Ir4PtNi (Pm)

Ir4PtNi was built from Ru4PtNi (Amm2; itself made from Ru by substitution) by rearranging the Ni and Pt atoms into a pattern of space group Pm, then replacing Ru by Ir.

How was it computed?
We optimised the atoms and lattice with plane-wave r2SCAN in our DFT code, keeping the symmetry. We then ran the hybrid HSE06 (our DFT code) on the result. For comparison we relaxed it with PBEsol (our DFT code).

Computing times, on virtual CPUs of a shared AMD EPYC server
Method | k-points | One run
r2SCAN (our DFT code) | 6×7×5 | 2.1 min on 4 CPUs
r2SCAN (VASP) | 6×7×5 | not given
PBEsol (our DFT code) | 6×7×5 | 2.4 min on 2 CPUs
r2SCAN+rVV10 (our DFT code) | 6×7×5 | 2.7 min on 2 CPUs
HSE06 (our DFT code) | 6×7×5 | 6.5 min on 16 CPUs
HSEsol (our DFT code) | 6×7×5 | 6 min on 16 CPUs
One run is the wall time to compute the 12-atom cell from scratch, at fixed geometry with those k-points, plus any analysis of its bands, orbitals and charges, which differs between methods.

r2SCAN tends to overstate a metal's moments. HSE06 tends to make a metal's bands too wide and its moments too large, so a GGA is often nearer to measurement. The density of states is a broadened average over interpolated bands, and can be 20% or more from the value at the Fermi level itself. The spins were started parallel, and another order may lie lower.

Where are the atoms?
The crystal is monoclinic (Pm). Its primitive cell in extended XYZ format, in Å:
12
Lattice="0 5.4317 0.0096 -4.3892 0 0 0 -1.3456 7.0284" pbc="T T T"
Ni -2.195 0.001 1.579
Ni -2.195 2.732 6.253
Pt -2.195 2.753 1.56
Pt -2.195 -0.018 6.272
Ir 0 4.053 5.489
Ir 0 1.374 5.489
Ir 0 0.002 3.113
Ir 0 2.723 3.131
Ir -2.195 4.072 3.906
Ir -2.195 1.367 3.9
Ir 0 4.117 0.749
Ir 0 1.341 0.788

What does the calculation predict?
Property | Method and value
Formation energy (eV/atom) | r2SCAN gives 0.113, PBEsol gives 0.109
Spin moment per atom (μB) | r2SCAN gives 0.37, HSE06 gives 0.44, PBEsol gives 0.06
Volume per atom (Å³) | r2SCAN gives 13.97, PBEsol gives 13.75
Density of states within 0.4 eV of E_F (states/eV per atom) | r2SCAN gives 1.25, HSE06 gives 0.70, PBEsol gives 1.48

It has no band gap in r2SCAN, and the states at the Fermi level are mainly Ir d and Ni d. It has none in HSE06 or HSEsol either.

What is known of its stability?
At 0 K, the machine-learned potential MACE-MPA-0 finds no imaginary vibration in a supercell of 48 atoms. In r2SCAN it is unstable against its elements.